Relaxed structures: Al4Sb3As

One point defect at a time was put into Al4Sb3As: Sb-on-Al antisite; As-on-Sb antisite. The perfect cell has 32 atoms. Its lattice was held, and the atoms relaxed.

A neutral Sb-on-Al antisite in Al4Sb3As (P-43m), 32-atom cell, relaxed in PBE (VASP):
{"group": "R3m", "cell": {"a": 17.273, "c": 10.578}, "sites": [["Al", "9b", 0.0013, 0.5006, 0.0097], ["Al", "9b", 0.0872, 0.1744, 0.6552], ["Al", "9b", 0.1623, 0.0812, 0.3376], ["Al", "18c", 0.0853, 0.4115, 0.6622], ["As", "3a", 0, 0, 0.2914], ["As", "9b", 0.167, 0.334, 0.5807], ["Sb", "3a", 0, 0, 0.0157], ["Sb", "9b", 0.0891, 0.1781, 0.9047], ["Sb", "9b", 0.1692, 0.0846, 0.5873], ["Sb", "18c", 0.0001, 0.2491, 0.2489]]}

A neutral As-on-Sb antisite in Al4Sb3As (P-43m), 32-atom cell, relaxed in PBE (VASP):
{"group": "I-42m", "cell": {"a": 12.214, "c": 12.214}, "sites": [["Al", "8i", 0.1224, 0.1224, 0.3858], ["Al", "8i", 0.1312, 0.1312, 0.8801], ["Al", "16j", 0.1303, 0.3694, 0.1211], ["As", "2b", 0, 0, 0.5], ["As", "8i", 0.2473, 0.2473, 0.5], ["Sb", "2a", 0, 0, 0], ["Sb", "4c", 0, 0.5, 0], ["Sb", "16j", 0.0001, 0.248, 0.2516]]}
